Relaxed structures: ZnCd4S2Se3

Biaxial strain was applied to ZnCd4S2Se3 in the (0001) plane. Positive strain is tensile. Indices refer to the conventional cell of the ordered crystal (R3m). The atoms and the rest of the lattice relaxed, so that the only stress is the imposed one.

ZnCd4S2Se3 (R3m), relaxed in HSE06 (our DFT code):
{"group": "R3m", "cell": {"a": 4.197, "c": 51.914}, "sites": [["Cd", "3a", 0, 0, 0.4027], ["Cd", "3a", 0, 0, 0.5952], ["Cd", "3a", 0, 0, 0.801], ["Cd", "3a", 0, 0, 0.9989], ["S", "3a", 0, 0, 0.5462], ["S", "3a", 0, 0, 0.7521], ["Se", "3a", 0, 0, 0.1534], ["Se", "3a", 0, 0, 0.3516], ["Se", "3a", 0, 0, 0.948], ["Zn", "3a", 0, 0, 0.2008]]}

ZnCd4S2Se3 (R3m), relaxed in PBEsol (our DFT code):
{"group": "R3m", "cell": {"a": 4.149, "c": 51.417}, "sites": [["Cd", "3a", 0, 0, 0.4028], ["Cd", "3a", 0, 0, 0.5949], ["Cd", "3a", 0, 0, 0.801], ["Cd", "3a", 0, 0, 0.9988], ["S", "3a", 0, 0, 0.5459], ["S", "3a", 0, 0, 0.7522], ["Se", "3a", 0, 0, 0.1537], ["Se", "3a", 0, 0, 0.3517], ["Se", "3a", 0, 0, 0.948], ["Zn", "3a", 0, 0, 0.201]]}

ZnCd4S2Se3 (R3m), relaxed in LDA (VASP):
{"group": "R3m", "cell": {"a": 4.11, "c": 50.964}, "sites": [["Cd", "3a", 0, 0, 0.4028], ["Cd", "3a", 0, 0, 0.5948], ["Cd", "3a", 0, 0, 0.801], ["Cd", "3a", 0, 0, 0.9987], ["S", "3a", 0, 0, 0.5458], ["S", "3a", 0, 0, 0.7522], ["Se", "3a", 0, 0, 0.1538], ["Se", "3a", 0, 0, 0.3518], ["Se", "3a", 0, 0, 0.948], ["Zn", "3a", 0, 0, 0.2011]]}

ZnCd4S2Se3 (R3m), relaxed in r2SCAN+rVV10 (our DFT code):
{"group": "R3m", "cell": {"a": 4.16, "c": 51.681}, "sites": [["Cd", "3a", 0, 0, 0.0013], ["Cd", "3a", 0, 0, 0.199], ["Cd", "3a", 0, 0, 0.4052], ["Cd", "3a", 0, 0, 0.5973], ["S", "3a", 0, 0, 0.2477], ["S", "3a", 0, 0, 0.4541], ["Se", "3a", 0, 0, 0.052], ["Se", "3a", 0, 0, 0.6482], ["Se", "3a", 0, 0, 0.8462], ["Zn", "3a", 0, 0, 0.7991]]}

ZnCd4S2Se3 (R3m), -2% biaxial strain in the (0001) plane, relaxed in HSE06 (our DFT code):
{"group": "R3m", "cell": {"a": 4.113, "c": 52.726}, "sites": [["Cd", "3a", 0, 0, 0.4022], ["Cd", "3a", 0, 0, 0.5946], ["Cd", "3a", 0, 0, 0.8005], ["Cd", "3a", 0, 0, 0.9984], ["S", "3a", 0, 0, 0.5465], ["S", "3a", 0, 0, 0.7526], ["Se", "3a", 0, 0, 0.1541], ["Se", "3a", 0, 0, 0.3521], ["Se", "3a", 0, 0, 0.9484], ["Zn", "3a", 0, 0, 0.2007]]}

ZnCd4S2Se3 (R3m), -2% biaxial strain in the (0001) plane, relaxed in PBEsol (our DFT code):
{"group": "R3m", "cell": {"a": 4.066, "c": 52.279}, "sites": [["Cd", "3a", 0, 0, 0.4022], ["Cd", "3a", 0, 0, 0.5943], ["Cd", "3a", 0, 0, 0.8005], ["Cd", "3a", 0, 0, 0.9982], ["S", "3a", 0, 0, 0.5463], ["S", "3a", 0, 0, 0.7527], ["Se", "3a", 0, 0, 0.1544], ["Se", "3a", 0, 0, 0.3522], ["Se", "3a", 0, 0, 0.9484], ["Zn", "3a", 0, 0, 0.2008]]}

ZnCd4S2Se3 (R3m), -2% biaxial strain in the (0001) plane, relaxed in r2SCAN (our DFT code):
{"group": "R3m", "cell": {"a": 4.099, "c": 52.721}, "sites": [["Cd", "3a", 0, 0, 0.0018], ["Cd", "3a", 0, 0, 0.1994], ["Cd", "3a", 0, 0, 0.4057], ["Cd", "3a", 0, 0, 0.5978], ["S", "3a", 0, 0, 0.2472], ["S", "3a", 0, 0, 0.4537], ["Se", "3a", 0, 0, 0.0516], ["Se", "3a", 0, 0, 0.6478], ["Se", "3a", 0, 0, 0.8456], ["Zn", "3a", 0, 0, 0.7993]]}

ZnCd4S2Se3 (R3m), -2% biaxial strain in the (0001) plane, relaxed in r2SCAN+rVV10 (our DFT code):
{"group": "R3m", "cell": {"a": 4.076, "c": 52.566}, "sites": [["Cd", "3a", 0, 0, 0.0019], ["Cd", "3a", 0, 0, 0.1995], ["Cd", "3a", 0, 0, 0.4058], ["Cd", "3a", 0, 0, 0.5979], ["S", "3a", 0, 0, 0.2472], ["S", "3a", 0, 0, 0.4537], ["Se", "3a", 0, 0, 0.0516], ["Se", "3a", 0, 0, 0.6477], ["Se", "3a", 0, 0, 0.8455], ["Zn", "3a", 0, 0, 0.7993]]}

ZnCd4S2Se3 (R3m), -1% biaxial strain in the (0001) plane, relaxed in HSE06 (our DFT code):
{"group": "R3m", "cell": {"a": 4.155, "c": 52.317}, "sites": [["Cd", "3a", 0, 0, 0.0014], ["Cd", "3a", 0, 0, 0.1993], ["Cd", "3a", 0, 0, 0.4051], ["Cd", "3a", 0, 0, 0.5975], ["S", "3a", 0, 0, 0.2477], ["S", "3a", 0, 0, 0.4537], ["Se", "3a", 0, 0, 0.0518], ["Se", "3a", 0, 0, 0.6481], ["Se", "3a", 0, 0, 0.8462], ["Zn", "3a", 0, 0, 0.7993]]}

ZnCd4S2Se3 (R3m), -1% biaxial strain in the (0001) plane, relaxed in PBEsol (our DFT code):
{"group": "R3m", "cell": {"a": 4.108, "c": 51.844}, "sites": [["Cd", "3a", 0, 0, 0.4025], ["Cd", "3a", 0, 0, 0.5946], ["Cd", "3a", 0, 0, 0.8007], ["Cd", "3a", 0, 0, 0.9985], ["S", "3a", 0, 0, 0.5461], ["S", "3a", 0, 0, 0.7524], ["Se", "3a", 0, 0, 0.154], ["Se", "3a", 0, 0, 0.352], ["Se", "3a", 0, 0, 0.9482], ["Zn", "3a", 0, 0, 0.2009]]}

ZnCd4S2Se3 (R3m), -1% biaxial strain in the (0001) plane, relaxed in r2SCAN (our DFT code):
{"group": "R3m", "cell": {"a": 4.141, "c": 52.296}, "sites": [["Cd", "3a", 0, 0, 0.4025], ["Cd", "3a", 0, 0, 0.5946], ["Cd", "3a", 0, 0, 0.8008], ["Cd", "3a", 0, 0, 0.9985], ["S", "3a", 0, 0, 0.5461], ["S", "3a", 0, 0, 0.7525], ["Se", "3a", 0, 0, 0.1541], ["Se", "3a", 0, 0, 0.352], ["Se", "3a", 0, 0, 0.9482], ["Zn", "3a", 0, 0, 0.2008]]}

ZnCd4S2Se3 (R3m), -1% biaxial strain in the (0001) plane, relaxed in r2SCAN+rVV10 (our DFT code):
{"group": "R3m", "cell": {"a": 4.118, "c": 52.123}, "sites": [["Cd", "3a", 0, 0, 0.0016], ["Cd", "3a", 0, 0, 0.1992], ["Cd", "3a", 0, 0, 0.4055], ["Cd", "3a", 0, 0, 0.5976], ["S", "3a", 0, 0, 0.2475], ["S", "3a", 0, 0, 0.4539], ["Se", "3a", 0, 0, 0.0518], ["Se", "3a", 0, 0, 0.648], ["Se", "3a", 0, 0, 0.8458], ["Zn", "3a", 0, 0, 0.7991]]}

ZnCd4S2Se3 (R3m), +1% biaxial strain in the (0001) plane, relaxed in HSE06 (our DFT code):
{"group": "R3m", "cell": {"a": 4.239, "c": 51.512}, "sites": [["Cd", "3a", 0, 0, 0.4029], ["Cd", "3a", 0, 0, 0.5955], ["Cd", "3a", 0, 0, 0.8012], ["Cd", "3a", 0, 0, 0.9992], ["S", "3a", 0, 0, 0.5461], ["S", "3a", 0, 0, 0.7518], ["Se", "3a", 0, 0, 0.1531], ["Se", "3a", 0, 0, 0.3514], ["Se", "3a", 0, 0, 0.9478], ["Zn", "3a", 0, 0, 0.2009]]}

ZnCd4S2Se3 (R3m), +1% biaxial strain in the (0001) plane, relaxed in PBEsol (our DFT code):
{"group": "R3m", "cell": {"a": 4.191, "c": 50.994}, "sites": [["Cd", "3a", 0, 0, 0.403], ["Cd", "3a", 0, 0, 0.5952], ["Cd", "3a", 0, 0, 0.8012], ["Cd", "3a", 0, 0, 0.9991], ["S", "3a", 0, 0, 0.5458], ["S", "3a", 0, 0, 0.7519], ["Se", "3a", 0, 0, 0.1534], ["Se", "3a", 0, 0, 0.3515], ["Se", "3a", 0, 0, 0.9478], ["Zn", "3a", 0, 0, 0.2011]]}

ZnCd4S2Se3 (R3m), +1% biaxial strain in the (0001) plane, relaxed in r2SCAN (our DFT code):
{"group": "R3m", "cell": {"a": 4.225, "c": 51.451}, "sites": [["Cd", "3a", 0, 0, 0.0009], ["Cd", "3a", 0, 0, 0.1987], ["Cd", "3a", 0, 0, 0.4047], ["Cd", "3a", 0, 0, 0.597], ["S", "3a", 0, 0, 0.248], ["S", "3a", 0, 0, 0.4542], ["Se", "3a", 0, 0, 0.0522], ["Se", "3a", 0, 0, 0.6485], ["Se", "3a", 0, 0, 0.8466], ["Zn", "3a", 0, 0, 0.7991]]}

ZnCd4S2Se3 (R3m), +1% biaxial strain in the (0001) plane, relaxed in r2SCAN+rVV10 (our DFT code):
{"group": "R3m", "cell": {"a": 4.201, "c": 51.238}, "sites": [["Cd", "3a", 0, 0, 0.0009], ["Cd", "3a", 0, 0, 0.1987], ["Cd", "3a", 0, 0, 0.4048], ["Cd", "3a", 0, 0, 0.597], ["S", "3a", 0, 0, 0.248], ["S", "3a", 0, 0, 0.4543], ["Se", "3a", 0, 0, 0.0522], ["Se", "3a", 0, 0, 0.6485], ["Se", "3a", 0, 0, 0.8465], ["Zn", "3a", 0, 0, 0.799]]}

ZnCd4S2Se3 (R3m), +2% biaxial strain in the (0001) plane, relaxed in HSE06 (our DFT code):
{"group": "R3m", "cell": {"a": 4.281, "c": 51.119}, "sites": [["Cd", "3a", 0, 0, 0.0005], ["Cd", "3a", 0, 0, 0.1986], ["Cd", "3a", 0, 0, 0.4042], ["Cd", "3a", 0, 0, 0.5969], ["S", "3a", 0, 0, 0.2484], ["S", "3a", 0, 0, 0.4541], ["Se", "3a", 0, 0, 0.0524], ["Se", "3a", 0, 0, 0.6488], ["Se", "3a", 0, 0, 0.8472], ["Zn", "3a", 0, 0, 0.7991]]}

ZnCd4S2Se3 (R3m), +2% biaxial strain in the (0001) plane, relaxed in PBEsol (our DFT code):
{"group": "R3m", "cell": {"a": 4.232, "c": 50.578}, "sites": [["Cd", "3a", 0, 0, 0.0006], ["Cd", "3a", 0, 0, 0.1986], ["Cd", "3a", 0, 0, 0.4044], ["Cd", "3a", 0, 0, 0.5967], ["S", "3a", 0, 0, 0.2484], ["S", "3a", 0, 0, 0.4544], ["Se", "3a", 0, 0, 0.0524], ["Se", "3a", 0, 0, 0.6487], ["Se", "3a", 0, 0, 0.8469], ["Zn", "3a", 0, 0, 0.7988]]}

ZnCd4S2Se3 (R3m), +2% biaxial strain in the (0001) plane, relaxed in r2SCAN (our DFT code):
{"group": "R3m", "cell": {"a": 4.267, "c": 51.034}, "sites": [["Cd", "3a", 0, 0, 0.4032], ["Cd", "3a", 0, 0, 0.5956], ["Cd", "3a", 0, 0, 0.8015], ["Cd", "3a", 0, 0, 0.9994], ["S", "3a", 0, 0, 0.5457], ["S", "3a", 0, 0, 0.7517], ["Se", "3a", 0, 0, 0.1531], ["Se", "3a", 0, 0, 0.3513], ["Se", "3a", 0, 0, 0.9476], ["Zn", "3a", 0, 0, 0.201]]}

ZnCd4S2Se3 (R3m), +2% biaxial strain in the (0001) plane, relaxed in LDA (VASP):
{"group": "R3m", "cell": {"a": 4.192, "c": 50.096}, "sites": [["Cd", "3a", 0, 0, 0.0006], ["Cd", "3a", 0, 0, 0.1985], ["Cd", "3a", 0, 0, 0.4045], ["Cd", "3a", 0, 0, 0.5967], ["S", "3a", 0, 0, 0.2484], ["S", "3a", 0, 0, 0.4545], ["Se", "3a", 0, 0, 0.0525], ["Se", "3a", 0, 0, 0.6488], ["Se", "3a", 0, 0, 0.8468], ["Zn", "3a", 0, 0, 0.7987]]}

ZnCd4S2Se3 (R3m), +2% biaxial strain in the (0001) plane, relaxed in r2SCAN+rVV10 (our DFT code):
{"group": "R3m", "cell": {"a": 4.243, "c": 50.798}, "sites": [["Cd", "3a", 0, 0, 0.0006], ["Cd", "3a", 0, 0, 0.1985], ["Cd", "3a", 0, 0, 0.4045], ["Cd", "3a", 0, 0, 0.5967], ["S", "3a", 0, 0, 0.2483], ["S", "3a", 0, 0, 0.4544], ["Se", "3a", 0, 0, 0.0524], ["Se", "3a", 0, 0, 0.6487], ["Se", "3a", 0, 0, 0.8469], ["Zn", "3a", 0, 0, 0.7989]]}

ZnCd4S2Se3 (R3m), +2% biaxial strain in the (0001) plane, other dimensions held, relaxed in HSE06 (our DFT code):
{"group": "R3m", "cell": {"a": 4.281, "c": 51.913}, "sites": [["Cd", "3a", 0, 0, 0.0007], ["Cd", "3a", 0, 0, 0.1988], ["Cd", "3a", 0, 0, 0.4043], ["Cd", "3a", 0, 0, 0.5971], ["S", "3a", 0, 0, 0.2481], ["S", "3a", 0, 0, 0.4538], ["Se", "3a", 0, 0, 0.0522], ["Se", "3a", 0, 0, 0.6487], ["Se", "3a", 0, 0, 0.847], ["Zn", "3a", 0, 0, 0.7993]]}

ZnCd4S2Se3 (R3m), +2% biaxial strain in the (0001) plane, other dimensions held, relaxed in PBEsol (our DFT code):
{"group": "R3m", "cell": {"a": 4.232, "c": 51.417}, "sites": [["Cd", "3a", 0, 0, 0.0008], ["Cd", "3a", 0, 0, 0.1988], ["Cd", "3a", 0, 0, 0.4046], ["Cd", "3a", 0, 0, 0.597], ["S", "3a", 0, 0, 0.2481], ["S", "3a", 0, 0, 0.4541], ["Se", "3a", 0, 0, 0.0522], ["Se", "3a", 0, 0, 0.6486], ["Se", "3a", 0, 0, 0.8468], ["Zn", "3a", 0, 0, 0.7991]]}

ZnCd4S2Se3 (R3m), +2% biaxial strain in the (0001) plane, other dimensions held, relaxed in r2SCAN (our DFT code):
{"group": "R3m", "cell": {"a": 4.267, "c": 51.876}, "sites": [["Cd", "3a", 0, 0, 0.4029], ["Cd", "3a", 0, 0, 0.5954], ["Cd", "3a", 0, 0, 0.8013], ["Cd", "3a", 0, 0, 0.9992], ["S", "3a", 0, 0, 0.546], ["S", "3a", 0, 0, 0.752], ["Se", "3a", 0, 0, 0.1533], ["Se", "3a", 0, 0, 0.3514], ["Se", "3a", 0, 0, 0.9478], ["Zn", "3a", 0, 0, 0.2007]]}

ZnCd4S2Se3 (R3m), +2% biaxial strain in the (0001) plane, other dimensions held, relaxed in r2SCAN+rVV10 (our DFT code):
{"group": "R3m", "cell": {"a": 4.243, "c": 51.681}, "sites": [["Cd", "3a", 0, 0, 0.0009], ["Cd", "3a", 0, 0, 0.1987], ["Cd", "3a", 0, 0, 0.4047], ["Cd", "3a", 0, 0, 0.597], ["S", "3a", 0, 0, 0.248], ["S", "3a", 0, 0, 0.4541], ["Se", "3a", 0, 0, 0.0522], ["Se", "3a", 0, 0, 0.6485], ["Se", "3a", 0, 0, 0.8466], ["Zn", "3a", 0, 0, 0.7992]]}
